Relaxed structures: TiH2

The outermost plane of H on both faces of a (111) film of TiH2 was replaced by F, Cl or Br. The film has 12 atoms in its cell. They relaxed, at the in-plane lattice that an earlier step gave it.

A (111) film of TiH2, about 10 Å thick, relaxed in PBE (VASP):
12
Lattice="3.1271 0 0 -1.5636 2.7082 0 0 0 21.9322" pbc="T T F"
H 0 0 6.246
Ti 0 1.805 7.086
H 1.564 0.903 7.696
H 0 1.805 8.984
Ti 1.564 0.903 9.674
H 0 0 10.324
H 1.564 0.903 11.608
Ti 0 0 12.259
H 0 1.805 12.948
H 0 0 14.236
Ti 0 1.805 14.847
H 1.564 0.903 15.686

A (111) film of TiH2, about 10 Å thick, with F for the outermost H, relaxed in PBE (VASP):
12
Lattice="3.1271 0 0 -1.5636 2.7082 0 0 0 22.4261" pbc="T T F"
F 0 0 6.103
Ti 0 1.805 7.297
H 1.564 0.903 7.934
H 0 1.805 9.207
Ti 1.564 0.903 9.908
H 0 0 10.574
H 1.564 0.903 11.852
Ti 0 0 12.518
H 0 1.805 13.219
H 0 0 14.492
Ti 0 1.805 15.129
F 1.564 0.903 16.323

A (111) film of TiH2, about 10 Å thick, with Cl for the outermost H, relaxed in PBE (VASP):
12
Lattice="3.1271 0 0 -1.5636 2.7082 0 0 0 22.4261" pbc="T T F"
Cl 0 0 5.624
Ti 0 1.805 7.258
H 1.564 0.903 7.933
H 0 1.805 9.202
Ti 1.564 0.903 9.901
H 0 0 10.569
H 1.564 0.903 11.857
Ti 0 0 12.525
H 0 1.805 13.224
H 0 0 14.493
Ti 0 1.805 15.168
Cl 1.564 0.903 16.802

A (111) film of TiH2, about 10 Å thick, with Br for the outermost H, relaxed in PBE (VASP):
12
Lattice="3.1271 0 0 -1.5636 2.7082 0 0 0 22.4261" pbc="T T F"
Br 0 0 5.448
Ti 0 1.805 7.253
H 1.564 0.903 7.928
H 0 1.805 9.203
Ti 1.564 0.903 9.901
H 0 0 10.568
H 1.564 0.903 11.858
Ti 0 0 12.526
H 0 1.805 13.223
H 0 0 14.498
Ti 0 1.805 15.173
Br 1.564 0.903 16.978
